Relaxed structures: Mg2CdZnO4

Shear strain was applied to Mg2CdZnO4 between [1-100] and [0001]. The strain is the decrease of the right angle between them, in hundredths of a radian. Indices refer to the conventional cell of the ordered crystal (P3m1). Only the atoms relaxed in the strained cells.

Mg2CdZnO4 (P3m1), relaxed in PBEsol (VASP):
{"group": "P3m1", "cell": {"a": 3.325, "c": 10.78}, "sites": [["Cd", "1a", 0, 0, 0.2559], ["Mg", "1c", "2/3", "1/3", 0.5127], ["Mg", "1c", "2/3", "1/3", 0.9841], ["O", "1a", 0, 0, 0.461], ["O", "1a", 0, 0, 0.9334], ["O", "1c", "2/3", "1/3", 0.1662], ["O", "1c", "2/3", "1/3", 0.6958], ["Zn", "1a", 0, 0, 0.7515]]}

Mg2CdZnO4 (P3m1), +2.25% shear strain between [1-100] and [0001], relaxed in PBEsol (VASP):
{"group": "Cm", "cell": {"a": 5.759, "b": 3.325, "c": 10.78, "beta": 91.29}, "sites": [["Cd", "2a", 0.0051, 0, 0.2559], ["Mg", "2a", 0.3304, 0, 0.5127], ["Mg", "2a", 0.3365, 0, 0.9841], ["O", "2a", 0.0013, 0, 0.9334], ["O", "2a", 0.3307, 0, 0.6958], ["O", "2a", 0.3344, 0, 0.1662], ["O", "2a", 0.4952, 0.5, 0.4609], ["Zn", "2a", 0.4997, 0.5, 0.7515]]}

Mg2CdZnO4 (P3m1), +4.5% shear strain between [1-100] and [0001], relaxed in PBEsol (VASP):
{"group": "Cm", "cell": {"a": 5.76, "b": 3.325, "c": 10.783, "beta": 92.58}, "sites": [["Cd", "2a", 0.0094, 0, 0.2561], ["Mg", "2a", 0.3282, 0, 0.5126], ["Mg", "2a", 0.3394, 0, 0.9843], ["O", "2a", 0.0023, 0, 0.9334], ["O", "2a", 0.3286, 0, 0.6957], ["O", "2a", 0.3347, 0, 0.1662], ["O", "2a", 0.491, 0.5, 0.4607], ["Zn", "2a", 0.4997, 0.5, 0.7516]]}

Mg2CdZnO4 (P3m1), +6.75% shear strain between [1-100] and [0001], relaxed in PBEsol (VASP):
{"group": "Cm", "cell": {"a": 5.762, "b": 3.325, "c": 10.786, "beta": 93.87}, "sites": [["Cd", "2a", 0.0141, 0, 0.2563], ["Mg", "2a", 0.3258, 0, 0.5126], ["Mg", "2a", 0.3423, 0, 0.9845], ["O", "2a", 0.0033, 0, 0.9335], ["O", "2a", 0.3262, 0, 0.6956], ["O", "2a", 0.3355, 0, 0.1664], ["O", "2a", 0.4865, 0.5, 0.4602], ["Zn", "2a", 0.4996, 0.5, 0.7516]]}
